Relaxed structures: Sc2AgZn

In Sc2AgZn, one Sc atom in 16 was replaced by Ti, Hf or Ta. All runs used one cell of 32 atoms, in which the atoms and the lattice relaxed.

Sc2AgZn (P4/mmm), relaxed in PBEsol:
{"group": "P4/mmm", "cell": {"a": 3.35, "c": 6.637}, "sites": [["Ag", "1c", 0.5, 0.5, 0], ["Sc", "2g", 0, 0, 0.2584], ["Zn", "1d", 0.5, 0.5, 0.5]]}

Sc2AgZn (P4/mmm), relaxed in HSEsol:
{"group": "P4/mmm", "cell": {"a": 3.361, "c": 6.677}, "sites": [["Ag", "1c", 0.5, 0.5, 0], ["Sc", "2g", 0, 0, 0.2575], ["Zn", "1d", 0.5, 0.5, 0.5]]}

Sc2AgZn (P4/mmm), relaxed in HSE06:
{"group": "P4/mmm", "cell": {"a": 3.399, "c": 6.755}, "sites": [["Ag", "1c", 0.5, 0.5, 0], ["Sc", "2g", 0, 0, 0.2575], ["Zn", "1d", 0.5, 0.5, 0.5]]}

Ti substituting for Sc in Sc2AgZn (P4/mmm), 1 in 16, spin-polarized, relaxed in r2SCAN:
{"group": "I4mm", "cell": {"a": 9.519, "c": 13.423}, "sites": [["Ag", "8d", 0, 0.249, 0.5002], ["Ag", "8d", 0, 0.2509, 0.9995], ["Sc", "2a", 0, 0, 0.3661], ["Sc", "2a", 0, 0, 0.6293], ["Sc", "2a", 0, 0, 0.8756], ["Sc", "4b", 0, 0.5, 0.1286], ["Sc", "4b", 0, 0.5, 0.3706], ["Sc", "8c", 0.2457, 0.2457, 0.1291], ["Sc", "8c", 0.2499, 0.2499, 0.8711], ["Ti", "2a", 0, 0, 0.1338], ["Zn", "8d", 0, 0.2485, 0.7496], ["Zn", "8d", 0, 0.2505, 0.2497]]}

Ti substituting for Sc in Sc2AgZn (P4/mmm), 1 in 16, spin-polarized, relaxed in PBEsol:
{"group": "I4mm", "cell": {"a": 9.449, "c": 13.222}, "sites": [["Ag", "8d", 0, 0.2455, 0.0023], ["Ag", "8d", 0, 0.2487, 0.5], ["Sc", "2a", 0, 0, 0.3674], ["Sc", "2a", 0, 0, 0.6295], ["Sc", "2a", 0, 0, 0.8727], ["Sc", "4b", 0, 0.5, 0.1281], ["Sc", "4b", 0, 0.5, 0.3708], ["Sc", "8c", 0.2483, 0.2483, 0.129], ["Sc", "8c", 0.2499, 0.2499, 0.8709], ["Ti", "2a", 0, 0, 0.1354], ["Zn", "8d", 0, 0.249, 0.2478], ["Zn", "8d", 0, 0.2504, 0.7494]]}

Ti substituting for Sc in Sc2AgZn (P4/mmm), 1 in 16, spin-polarized, relaxed in HSEsol:
{"group": "I4mm", "cell": {"a": 9.465, "c": 13.37}, "sites": [["Ag", "8d", 0, 0.2495, 0.4999], ["Ag", "8d", 0, 0.2523, 0.9987], ["Sc", "2a", 0, 0, 0.3672], ["Sc", "2a", 0, 0, 0.6283], ["Sc", "2a", 0, 0, 0.877], ["Sc", "4b", 0, 0.5, 0.1283], ["Sc", "4b", 0, 0.5, 0.3708], ["Sc", "8c", 0.2452, 0.2452, 0.1286], ["Sc", "8c", 0.25, 0.25, 0.8717], ["Ti", "2a", 0, 0, 0.1321], ["Zn", "8d", 0, 0.2476, 0.75], ["Zn", "8d", 0, 0.2503, 0.2504]]}

Ti substituting for Sc in Sc2AgZn (P4/mmm), 1 in 16, spin-polarized, relaxed in HSE06:
{"group": "I4mm", "cell": {"a": 9.572, "c": 13.535}, "sites": [["Ag", "8d", 0, 0.2495, 0.5], ["Ag", "8d", 0, 0.253, 0.9983], ["Sc", "2a", 0, 0, 0.367], ["Sc", "2a", 0, 0, 0.6284], ["Sc", "2a", 0, 0, 0.877], ["Sc", "4b", 0, 0.5, 0.1284], ["Sc", "4b", 0, 0.5, 0.371], ["Sc", "8c", 0.245, 0.245, 0.1286], ["Sc", "8c", 0.25, 0.25, 0.8717], ["Ti", "2a", 0, 0, 0.1316], ["Zn", "8d", 0, 0.2476, 0.7501], ["Zn", "8d", 0, 0.2505, 0.2507]]}

Hf substituting for Sc in Sc2AgZn (P4/mmm), 1 in 16, relaxed in r2SCAN:
{"group": "I4mm", "cell": {"a": 9.555, "c": 13.405}, "sites": [["Ag", "8d", 0, 0.2462, 0.0014], ["Ag", "8d", 0, 0.2492, 0.5001], ["Hf", "2a", 0, 0, 0.1328], ["Sc", "2a", 0, 0, 0.3714], ["Sc", "2a", 0, 0, 0.6296], ["Sc", "2a", 0, 0, 0.8699], ["Sc", "4b", 0, 0.5, 0.1282], ["Sc", "4b", 0, 0.5, 0.371], ["Sc", "8c", 0.2496, 0.2496, 0.629], ["Sc", "8c", 0.2499, 0.2499, 0.8708], ["Zn", "8d", 0, 0.2505, 0.2489], ["Zn", "8d", 0, 0.2518, 0.7493]]}

Hf substituting for Sc in Sc2AgZn (P4/mmm), 1 in 16, relaxed in PBEsol:
{"group": "I4mm", "cell": {"a": 9.471, "c": 13.266}, "sites": [["Ag", "8d", 0, 0.2467, 0.001], ["Ag", "8d", 0, 0.2491, 0.5], ["Hf", "2a", 0, 0, 0.1328], ["Sc", "2a", 0, 0, 0.371], ["Sc", "2a", 0, 0, 0.6296], ["Sc", "2a", 0, 0, 0.8698], ["Sc", "4b", 0, 0.5, 0.1282], ["Sc", "4b", 0, 0.5, 0.371], ["Sc", "8c", 0.2499, 0.2499, 0.6291], ["Sc", "8c", 0.2499, 0.2499, 0.3707], ["Zn", "8d", 0, 0.2511, 0.2493], ["Zn", "8d", 0, 0.2517, 0.7495]]}

Hf substituting for Sc in Sc2AgZn (P4/mmm), 1 in 16, relaxed in HSEsol:
{"group": "I4mm", "cell": {"a": 9.512, "c": 13.317}, "sites": [["Ag", "8d", 0, 0.2458, 0.0015], ["Ag", "8d", 0, 0.2484, 0.5003], ["Hf", "2a", 0, 0, 0.132], ["Sc", "2a", 0, 0, 0.3715], ["Sc", "2a", 0, 0, 0.6293], ["Sc", "2a", 0, 0, 0.8702], ["Sc", "4b", 0, 0.5, 0.1274], ["Sc", "4b", 0, 0.5, 0.3718], ["Sc", "8c", 0.2496, 0.2496, 0.6284], ["Sc", "8c", 0.2499, 0.2499, 0.8714], ["Zn", "8d", 0, 0.2512, 0.2489], ["Zn", "8d", 0, 0.2524, 0.7491]]}

Hf substituting for Sc in Sc2AgZn (P4/mmm), 1 in 16, relaxed in HSE06:
{"group": "I4mm", "cell": {"a": 9.621, "c": 13.468}, "sites": [["Ag", "8d", 0, 0.246, 0.0015], ["Ag", "8d", 0, 0.2485, 0.5003], ["Hf", "2a", 0, 0, 0.1319], ["Sc", "2a", 0, 0, 0.3714], ["Sc", "2a", 0, 0, 0.6292], ["Sc", "2a", 0, 0, 0.8705], ["Sc", "4b", 0, 0.5, 0.1276], ["Sc", "4b", 0, 0.5, 0.3716], ["Sc", "8c", 0.2497, 0.2497, 0.6284], ["Sc", "8c", 0.2499, 0.2499, 0.8714], ["Zn", "8d", 0, 0.251, 0.2489], ["Zn", "8d", 0, 0.2522, 0.7492]]}

Ta substituting for Sc in Sc2AgZn (P4/mmm), 1 in 16, relaxed in r2SCAN:
{"group": "I4mm", "cell": {"a": 9.52, "c": 13.385}, "sites": [["Ag", "8d", 0, 0.2434, 0.0023], ["Ag", "8d", 0, 0.2478, 0.5001], ["Sc", "2a", 0, 0, 0.3682], ["Sc", "2a", 0, 0, 0.63], ["Sc", "2a", 0, 0, 0.8722], ["Sc", "4b", 0, 0.5, 0.127], ["Sc", "4b", 0, 0.5, 0.371], ["Sc", "8c", 0.2476, 0.2476, 0.1287], ["Sc", "8c", 0.2497, 0.2497, 0.8709], ["Ta", "2a", 0, 0, 0.1394], ["Zn", "8d", 0, 0.2504, 0.2477], ["Zn", "8d", 0, 0.2523, 0.7488]]}

Ta substituting for Sc in Sc2AgZn (P4/mmm), 1 in 16, relaxed in PBEsol:
{"group": "I4mm", "cell": {"a": 9.44, "c": 13.236}, "sites": [["Ag", "8d", 0, 0.2437, 0.0022], ["Ag", "8d", 0, 0.2478, 0.5], ["Sc", "2a", 0, 0, 0.3676], ["Sc", "2a", 0, 0, 0.63], ["Sc", "2a", 0, 0, 0.8718], ["Sc", "4b", 0, 0.5, 0.1269], ["Sc", "4b", 0, 0.5, 0.371], ["Sc", "8c", 0.2477, 0.2477, 0.129], ["Sc", "8c", 0.2498, 0.2498, 0.871], ["Ta", "2a", 0, 0, 0.1386], ["Zn", "8d", 0, 0.2512, 0.2479], ["Zn", "8d", 0, 0.2519, 0.749]]}

Ta substituting for Sc in Sc2AgZn (P4/mmm), 1 in 16, relaxed in HSEsol:
{"group": "I4mm", "cell": {"a": 9.473, "c": 13.306}, "sites": [["Ag", "8d", 0, 0.2414, 0.0027], ["Ag", "8d", 0, 0.2468, 0.5001], ["Sc", "2a", 0, 0, 0.369], ["Sc", "2a", 0, 0, 0.6298], ["Sc", "2a", 0, 0, 0.8719], ["Sc", "4b", 0, 0.5, 0.1259], ["Sc", "4b", 0, 0.5, 0.3723], ["Sc", "8c", 0.2479, 0.2479, 0.1278], ["Sc", "8c", 0.2496, 0.2496, 0.8714], ["Ta", "2a", 0, 0, 0.1399], ["Zn", "8d", 0, 0.2509, 0.2476], ["Zn", "8d", 0, 0.2543, 0.7486]]}

Ta substituting for Sc in Sc2AgZn (P4/mmm), 1 in 16, relaxed in HSE06:
{"group": "I4mm", "cell": {"a": 9.578, "c": 13.462}, "sites": [["Ag", "8d", 0, 0.2422, 0.0025], ["Ag", "8d", 0, 0.2474, 0.5001], ["Sc", "2a", 0, 0, 0.3689], ["Sc", "2a", 0, 0, 0.6295], ["Sc", "2a", 0, 0, 0.8725], ["Sc", "4b", 0, 0.5, 0.1263], ["Sc", "4b", 0, 0.5, 0.3721], ["Sc", "8c", 0.2475, 0.2475, 0.1278], ["Sc", "8c", 0.2495, 0.2495, 0.8714], ["Ta", "2a", 0, 0, 0.1401], ["Zn", "8d", 0, 0.2503, 0.2477], ["Zn", "8d", 0, 0.2538, 0.7487]]}
